Cs2CoS2F (P-3m1)

The starting structure is a calculated one, made by putting other elements into a structure from the Materials Project or the Crystallography Open Database and relaxing it with the learned potential PET-OMat.

How was it computed?
We optimised the atoms and lattice with plane-wave r2SCAN in our DFT code, keeping the symmetry. For comparison we relaxed it with the hybrid HSE06 (our DFT code) and PBEsol (our DFT code).

Computing times, on virtual CPUs of a shared AMD EPYC server
Method | k-points | One run
r2SCAN (our DFT code) | 8×8×3 | 34 s on 1 CPU
PBEsol (our DFT code) | 8×8×3 | 28 s on 1 CPU
r2SCAN+rVV10 (our DFT code) | 8×8×3 | 30 s on 1 CPU
HSE06 (our DFT code) | 4×4×2 | 38 s on 1 CPU
ωB97X (VASP) | 4×4×2 | not given
PBEsol+DMFT (w2dynamics) | 12×12×4 | not given
One run is the wall time to compute the 6-atom cell from scratch, at fixed geometry with those k-points, plus any analysis of its bands, orbitals and charges, which differs between methods. Semilocal runs correct the energies, forces and stresses of HSE06 (our DFT code) and ωB97X (VASP) for a coarse k-mesh, and a single run's time leaves them out. DMFT's k-points and times are for primitive cells, which can have fewer atoms, and one run covers its bands and all the iterations of its loop.

The properties listed below are for a state with no moment on Co. The formation energy's elemental references include the S8 molecule. The HSE06 k-mesh is coarse, which can put its gap about 0.05 eV off.

What does the calculation predict?
Property | r2SCAN | HSE06 | PBEsol
Band gap (eV) | 1.33 | 2.20 | 0.83
Formation energy (eV/atom) | −1.373 | −1.276 | −1.276
Volume per atom (Å³) | 22.11 | 22.11 | 21.11
Mean static permittivity | 10.8 | n/a | n/a
Bulk modulus (GPa) | n/a | 53 | 57

In r2SCAN the gap is indirect; the valence edge is mainly Co d and S p; the conduction edge is mainly Co d and S p. ωB97X typically makes a semiconductor's gap 4.2 eV too wide. The hybrid ωB97X in the program VASP disagrees on the band gap, giving 6.74 eV. SOGGA11 in the program VASP disagrees on the volume per atom, giving 24.93 Å³. Dynamical mean-field theory (PBEsol+DMFT in w2dynamics; U = 8.1 eV and J = 0.88 eV on Co d; a static U of 12 eV on F p and 3 eV on S p) describes the paramagnet at 600 K. Such results depend on U and J, and a gap is typically 0.6 eV off. The paramagnet is an insulator, whose states are 75% Co d just below the gap and 45% just above. It has a gap of about 0.7 eV and no large unscreened d moment.

What is known of its stability?
At 0 K, r2SCAN finds no imaginary vibration at the zone centre.

Where are the atoms?
The crystal is trigonal (P-3m1). Its primitive cell in fractional coordinates:
a, b, c = 3.674, 3.674, 11.346 Å; α, β, γ = 90°, 90°, 120°
F 0 0 0.5
S 0.3333 0.6667 0.9056
S 0.6667 0.3333 0.0944
Co 0 0 0
Cs 0.3333 0.6667 0.3261
Cs 0.6667 0.3333 0.6739